Crystal record: SnGeSi2O8 (Immm)

SnGeSi2O8 was modelled from GeSiO4 (Cmmm; itself made from SiO2 by substitution) by replacing 50% of the Ge by Sn in an ordered pattern.

Structure relaxed by PBEsol in the program VASP. Also run on that structure: the hybrid HSE06@PBE (GPAW). Relaxed separately: the machine-learned potential MACE-MPA-0.

Computing times, on virtual CPUs of a shared server
Method | k-points | One run
PBEsol (VASP) | 6×6×6 | not given
r2SCAN+D3(BJ) (VASP) | 6×6×6 | not given
HSE06@PBE (GPAW) | 4×4×4 | 6.2 min on 4 CPUs
MACE-MPA-0 | n/a | under 1 s on 1 CPU
One run is the wall time to compute the 12-atom cell from scratch, at fixed geometry with those k-points, plus any analysis of its bands, orbitals and charges, which differs between methods.

The crystal is orthorhombic (Immm). Its primitive cell in fractional coordinates:
a, b, c = 5.263, 5.263, 5.263 Å; α, β, γ = 71.54°, 73.71°, 113.76°
O 0.1821 0.5 0.3179
O 0.6787 0 0.3213
O 0.7342 0.9442 0.79
O 0.2658 0.4758 0.79
O 0.8179 0.5 0.6821
O 0.3213 0 0.6787
O 0.7342 0.5242 0.21
O 0.2658 0.0558 0.21
Si 0.7458 0.2458 0.5
Si 0.2542 0.7542 0.5
Sn 0 0 0
Ge 0.5 0.5 0

Band gap (eV): PBEsol gives 2.45, HSE06@PBE gives 4.40
Formation energy (eV/atom): PBEsol gives −2.204, MACE-MPA-0 gives −2.197
Volume per atom (Å³): PBEsol gives 9.31, MACE-MPA-0 gives 9.56
Bulk modulus (GPa): MACE-MPA-0 gives 233
Harmonic-mean electron mass (m_e): PBEsol gives 0.305
Harmonic-mean hole mass (m_e): PBEsol gives 1.31

In PBEsol the gap is direct in this ordered cell; the valence edge is mainly O p; the conduction edge is mainly O s, Ge s and Si s.

At 0 K, MACE-MPA-0 finds no imaginary vibration at the zone centre. Its PBEsol energy of mixing from GeSiO4 and SnSiO4 in the Cmmm structure is +22 meV/atom.